Relaxed structures: TiNiSn

In TiNiSn, one Ti atom in 8 was replaced by Zr, Nb or La. All runs used one cell of 24 atoms, in which the atoms and the lattice relaxed.

Zr substituting for Ti in TiNiSn (F-43m), 1 in 8, relaxed in PBEsol (VASP):
{"group": "F-43m", "cell": {"a": 11.792}, "sites": [["Ni", "16e", 0.1253, 0.1253, 0.3747], ["Ni", "16e", 0.1267, 0.1267, 0.8733], ["Sn", "4c", 0.25, 0.25, 0.25], ["Sn", "4d", 0.25, 0.25, 0.75], ["Sn", "24f", 0, 0, 0.253], ["Ti", "4b", 0, 0, 0.5], ["Ti", "24g", 0.0003, 0.25, 0.75], ["Zr", "4a", 0, 0, 0]]}

Nb substituting for Ti in TiNiSn (F-43m), 1 in 8, relaxed in PBEsol (VASP):
{"group": "F-43m", "cell": {"a": 11.752}, "sites": [["Nb", "4a", 0, 0, 0], ["Ni", "16e", 0.1245, 0.1245, 0.8755], ["Ni", "16e", 0.1252, 0.1252, 0.3748], ["Sn", "4c", 0.25, 0.25, 0.25], ["Sn", "4d", 0.25, 0.25, 0.75], ["Sn", "24f", 0, 0, 0.2517], ["Ti", "4b", 0, 0, 0.5], ["Ti", "24g", 0.0005, 0.25, 0.25]]}

La substituting for Ti in TiNiSn (F-43m), 1 in 8, spin-polarized, relaxed in PBEsol (VASP):
{"group": "F-43m", "cell": {"a": 11.921}, "sites": [["La", "4a", 0, 0, 0], ["Ni", "16e", 0.126, 0.126, 0.374], ["Ni", "16e", 0.1301, 0.1301, 0.8699], ["Sn", "4c", 0.25, 0.25, 0.25], ["Sn", "4d", 0.25, 0.25, 0.75], ["Sn", "24f", 0, 0, 0.2596], ["Ti", "4b", 0, 0, 0.5], ["Ti", "24g", 0.0002, 0.25, 0.25]]}
